Relaxed structures: CdZnGa4O8

Biaxial strain was applied to CdZnGa4O8 in the (110) plane. Positive strain is tensile. The atoms and the rest of the lattice relaxed, so that the only stress is the imposed one.

CdZnGa4O8 (F-43m), -1.2% biaxial strain in the (110) plane, relaxed in PBEsol (VASP):
{"group": "Imm2", "cell": {"a": 5.94, "b": 6.08, "c": 8.401}, "sites": [["Cd", "2b", 0, 0.5, 0.7448], ["Ga", "4c", 0.2497, 0.5, 0.1251], ["Ga", "4d", 0, 0.249, 0.3751], ["O", "4c", 0.2152, 0, 0.3916], ["O", "4c", 0.2256, 0.5, 0.3649], ["O", "4d", 0, 0.2125, 0.6083], ["O", "4d", 0, 0.2743, 0.1366], ["Zn", "2a", 0, 0, 0.0018]]}

CdZnGa4O8 (F-43m), -2.4% biaxial strain in the (110) plane, relaxed in PBEsol (VASP):
{"group": "Imm2", "cell": {"a": 5.868, "b": 6.152, "c": 8.299}, "sites": [["Cd", "2b", 0, 0.5, 0.2611], ["Ga", "4c", 0.2491, 0.5, 0.8745], ["Ga", "4d", 0, 0.2481, 0.6249], ["O", "4c", 0.216, 0, 0.6097], ["O", "4c", 0.2248, 0.5, 0.6332], ["O", "4d", 0, 0.2103, 0.3905], ["O", "4d", 0, 0.2747, 0.8638], ["Zn", "2a", 0, 0, 0.996]]}

CdZnGa4O8 (F-43m), -3.6% biaxial strain in the (110) plane, relaxed in PBEsol (VASP):
{"group": "Imm2", "cell": {"a": 5.796, "b": 6.227, "c": 8.197}, "sites": [["Cd", "2b", 0, 0.5, 0.7322], ["Ga", "4c", 0.2483, 0.5, 0.1259], ["Ga", "4d", 0, 0.2471, 0.3752], ["O", "4c", 0.217, 0, 0.3889], ["O", "4c", 0.2239, 0.5, 0.3689], ["O", "4d", 0, 0.2081, 0.6109], ["O", "4d", 0, 0.2752, 0.1358], ["Zn", "2a", 0, 0, 0.0065]]}

CdZnGa4O8 (F-43m), -3.6% biaxial strain in the (110) plane, other dimensions held, relaxed in PBEsol (VASP):
{"group": "Imm2", "cell": {"a": 5.796, "b": 6.013, "c": 8.197}, "sites": [["Cd", "2b", 0, 0.5, 0.7405], ["Ga", "4c", 0.2487, 0.5, 0.1255], ["Ga", "4d", 0, 0.2488, 0.3751], ["O", "4c", 0.2164, 0, 0.3903], ["O", "4c", 0.2259, 0.5, 0.3669], ["O", "4d", 0, 0.2112, 0.6097], ["O", "4d", 0, 0.2732, 0.1353], ["Zn", "2a", 0, 0, 0.0037]]}
